Computed properties of AgCuAu2Sn2 (Cmcm)

The starting structure is that of CuAuSn (I4/mmm), with 1/2 of the Cu replaced by Ag in one ordered arrangement.

We optimised the atoms and lattice with plane-wave PBE in VASP, keeping the symmetry. For comparison we relaxed it with the machine-learned potential PET-OMat-S, r2SCAN (VASP) and RPBE (GPAW).

Computing times, on virtual CPUs of a shared server
Method | k-points | One run
PBE (VASP) | 6×6×5 | not given
RPBE (GPAW) | 6×6×5 | 2.2 min on 8 CPUs
r2SCAN (VASP) | 6×6×5 | not given
PET-OMat-S | n/a | under 1 s on 1 CPU
One run is the wall time to compute the 12-atom cell from scratch, at fixed geometry with those k-points, plus any analysis of its bands, orbitals and charges, which differs between methods.

The density of states is a broadened average over interpolated bands, and can be 20% or more from the value at the Fermi level itself.

Formation energy (eV/atom): PBE gives −0.090, PET-OMat-S gives −0.101, RPBE gives −0.079
Volume per atom (Å³): PBE gives 19.92, PET-OMat-S gives 19.90, r2SCAN gives 19.22, RPBE gives 20.62
Bulk modulus (GPa): PET-OMat-S gives 85
Density of states within 0.4 eV of E_F (states/eV per atom): PBE gives 0.34, r2SCAN gives 0.30, RPBE gives 0.35
Highest phonon at Γ (cm⁻¹): PET-OMat-S gives 172

It has no band gap in PBE.

At 0 K, local-orbital PBEsol in the program SIESTA finds no imaginary vibration at the zone centre.

Orthorhombic, Cmcm (No. 63), with a = 13.544 Å, b = 5.936 Å, c = 5.946 Å
Cu 4b (0, 1/2, 0)
Ag 4a (0, 0, 0)
Sn 8g (0.1605, 0.250, 1/4)
Au 8g (0.3650, 0.227, 1/4)